Relaxed structures: AuAlCr4S8

In AuAlCr4S8, the spins of the Cr atoms were started parallel, alternating in sign from one plane of Cr to the next, or absent. The atoms, the lattice and the sizes of the moments relaxed in each state.

AuAlCr4S8 (F-43m), spins ferromagnetic, relaxed in PBE (VASP):
{"group": "F-43m", "cell": {"a": 10.088}, "sites": [["Al", "4b", 0, 0, 0.5], ["Au", "4c", 0.25, 0.25, 0.25], ["Cr", "16e", 0.1219, 0.1219, 0.8781], ["S", "16e", 0.1109, 0.1109, 0.1109], ["S", "16e", 0.1328, 0.1328, 0.6328]]}

AuAlCr4S8 (started in F-43m), spins alternating (001) planes, relaxed in PBE (VASP):
{"group": "Imm2", "cell": {"a": 7.127, "b": 7.131, "c": 10.04}, "sites": [["Al", "2a", 0, 0, 0.4999], ["Au", "2b", 0, 0.5, 0.7504], ["Cr", "4c", 0.2436, 0, 0.8779], ["Cr", "4d", 0, 0.2435, 0.122], ["S", "4c", 0.2221, 0, 0.1125], ["S", "4c", 0.2341, 0.5, 0.1318], ["S", "4d", 0, 0.2219, 0.8875], ["S", "4d", 0, 0.2658, 0.3681]]}

AuAlCr4S8 (F-43m), no spin, relaxed in PBE (VASP):
{"group": "F-43m", "cell": {"a": 9.872}, "sites": [["Al", "4b", 0, 0, 0.5], ["Au", "4c", 0.25, 0.25, 0.25], ["Cr", "16e", 0.1024, 0.1024, 0.8976], ["S", "16e", 0.1173, 0.1173, 0.1173], ["S", "16e", 0.1368, 0.1368, 0.6368]]}
